Orthorhombic Co3Cu3Al2 from first principles

Co3Cu3Al2 was derived from Co3Cu3Sn2 (Amm2; itself made from Ni3Sn by substitution) by replacing Sn by Al.

Method
Structure relaxed by PBEsol in the program VASP. Relaxed separately: the machine-learned potential PET-OMat-S.

Computing times, on virtual CPUs of a shared Intel Xeon server
Method | k-points | One run
PBEsol (VASP) | 9×8×8 | 2.9 min on 6 CPUs
PET-OMat-S | n/a | under 1 s on 1 CPU
One run is the wall time to compute the 8-atom cell from scratch, at fixed geometry with those k-points, plus any analysis of its bands, orbitals and charges, which differs between methods.

The density of states is a broadened average over interpolated bands, and can be 20% or more from the value at the Fermi level itself. The spins were started parallel, and another order may lie lower.

Structure
The crystal is orthorhombic, Amm2 (No. 38), with a = 4.092 Å, b = 5.041 Å, c = 8.777 Å. Its sites are Co 4e (1/2, 0.254, 0.414), 2a (0, 0, 0.839); Cu 4d (0, 0.248, 0.084), 2b (1/2, 0, 0.163); Al 2b (1/2, 0, 0.666), 2a (0, 0, 0.338).

Properties
Property | PBEsol | PET-OMat-S
Formation energy (eV/atom) | −0.179 | −0.169
Spin moment per atom (μB) | 0.28 | n/a
Volume per atom (Å³) | 11.32 | 11.76
Bulk modulus (GPa) | n/a | 151
Density of states at E_F (states/eV per atom) | 0.92 | n/a

It has no band gap in PBEsol, and the states at the Fermi level are mainly Co d.

Stability
At 0 K, PET-OMat-S finds no imaginary vibration in a supercell of 64 atoms.